Relaxed structures: Ta5NbC6

A uniaxial stress strained Ta5NbC6 along [100]. Positive strain is tensile. Indices refer to the conventional cell of the ordered crystal (C2/m). On the cubic axes of the simpler crystal in which Nb and Ta aren't told apart, [100] is of the type <332>. The atoms and the rest of the lattice relaxed, so that the only stress is the imposed one.

Ta5NbC6 (C2/m), relaxed in r2SCAN (VASP):
{"group": "C2/m", "cell": {"a": 10.484, "b": 3.165, "c": 8.921, "beta": 115.14}, "sites": [["C", "4i", 0.0004, 0, 0.2517], ["C", "4i", 0.1669, 0.5, 0.5834], ["C", "4i", 0.1694, 0.5, 0.0847], ["Nb", "2a", 0, 0, 0], ["Ta", "2c", 0, 0, 0.5], ["Ta", "4i", 0.1653, 0.5, 0.8342], ["Ta", "4i", 0.1661, 0.5, 0.3315]]}

Ta5NbC6 (C2/m), -0.8% uniaxial strain along [100], relaxed in r2SCAN (VASP):
{"group": "C2/m", "cell": {"a": 10.4, "b": 3.173, "c": 8.918, "beta": 114.9}, "sites": [["C", "4i", 0.0005, 0, 0.2517], ["C", "4i", 0.1669, 0.5, 0.5834], ["C", "4i", 0.1693, 0.5, 0.0847], ["Nb", "2a", 0, 0, 0], ["Ta", "2c", 0, 0, 0.5], ["Ta", "4i", 0.1653, 0.5, 0.8343], ["Ta", "4i", 0.1661, 0.5, 0.3315]]}

Ta5NbC6 (C2/m), -0.8% uniaxial strain along [100], relaxed in PBEsol (GPAW):
{"group": "C2/m", "cell": {"a": 10.337, "b": 3.154, "c": 8.866, "beta": 114.9}, "sites": [["C", "4i", 0.0002, 0, 0.251], ["C", "4i", 0.1669, 0.5, 0.5835], ["C", "4i", 0.1684, 0.5, 0.0842], ["Nb", "2a", 0, 0, 0], ["Ta", "2c", 0, 0, 0.5], ["Ta", "4i", 0.1657, 0.5, 0.834], ["Ta", "4i", 0.1662, 0.5, 0.332]]}

Ta5NbC6 (C2/m), +0.8% uniaxial strain along [100], relaxed in r2SCAN (VASP):
{"group": "C2/m", "cell": {"a": 10.568, "b": 3.157, "c": 8.925, "beta": 115.38}, "sites": [["C", "4i", 0.0004, 0, 0.2517], ["C", "4i", 0.1669, 0.5, 0.5834], ["C", "4i", 0.1694, 0.5, 0.0847], ["Nb", "2a", 0, 0, 0], ["Ta", "2c", 0, 0, 0.5], ["Ta", "4i", 0.1653, 0.5, 0.8342], ["Ta", "4i", 0.1661, 0.5, 0.3315]]}

Ta5NbC6 (C2/m), +0.8% uniaxial strain along [100], relaxed in PBEsol (GPAW):
{"group": "C2/m", "cell": {"a": 10.503, "b": 3.138, "c": 8.873, "beta": 115.39}, "sites": [["C", "4i", 0.0002, 0, 0.251], ["C", "4i", 0.1669, 0.5, 0.5835], ["C", "4i", 0.1684, 0.5, 0.0842], ["Nb", "2a", 0, 0, 0], ["Ta", "2c", 0, 0, 0.5], ["Ta", "4i", 0.1657, 0.5, 0.834], ["Ta", "4i", 0.1662, 0.5, 0.3319]]}

Ta5NbC6 (C2/m), +1.6% uniaxial strain along [100], relaxed in r2SCAN (VASP):
{"group": "C2/m", "cell": {"a": 10.652, "b": 3.15, "c": 8.929, "beta": 115.62}, "sites": [["C", "4i", 0.0004, 0, 0.2517], ["C", "4i", 0.1669, 0.5, 0.5834], ["C", "4i", 0.1695, 0.5, 0.0847], ["Nb", "2a", 0, 0, 0], ["Ta", "2c", 0, 0, 0.5], ["Ta", "4i", 0.1652, 0.5, 0.8341], ["Ta", "4i", 0.1661, 0.5, 0.3314]]}

Ta5NbC6 (C2/m), +1.6% uniaxial strain along [100], relaxed in PBEsol (GPAW):
{"group": "C2/m", "cell": {"a": 10.587, "b": 3.13, "c": 8.877, "beta": 115.63}, "sites": [["C", "4i", 0.0002, 0, 0.251], ["C", "4i", 0.1669, 0.5, 0.5835], ["C", "4i", 0.1685, 0.5, 0.0842], ["Nb", "2a", 0, 0, 0], ["Ta", "2c", 0, 0, 0.5], ["Ta", "4i", 0.1657, 0.5, 0.8339], ["Ta", "4i", 0.1662, 0.5, 0.3319]]}

Ta5NbC6 (C2/m), +1.6% uniaxial strain along [100], other dimensions held, relaxed in r2SCAN (VASP):
{"group": "C2/m", "cell": {"a": 10.652, "b": 3.165, "c": 8.947, "beta": 115.49}, "sites": [["C", "4i", 0.0004, 0, 0.2517], ["C", "4i", 0.1669, 0.5, 0.5834], ["C", "4i", 0.1696, 0.5, 0.0848], ["Nb", "2a", 0, 0, 0], ["Ta", "2c", 0, 0, 0.5], ["Ta", "4i", 0.1652, 0.5, 0.8342], ["Ta", "4i", 0.1661, 0.5, 0.3314]]}

Ta5NbC6 (C2/m), +1.6% uniaxial strain along [100], other dimensions held, relaxed in PBEsol (GPAW):
{"group": "C2/m", "cell": {"a": 10.587, "b": 3.146, "c": 8.895, "beta": 115.5}, "sites": [["C", "4i", 0.0002, 0, 0.251], ["C", "4i", 0.1669, 0.5, 0.5835], ["C", "4i", 0.1686, 0.5, 0.0843], ["Nb", "2a", 0, 0, 0], ["Ta", "2c", 0, 0, 0.5], ["Ta", "4i", 0.1656, 0.5, 0.8339], ["Ta", "4i", 0.1661, 0.5, 0.3319]]}
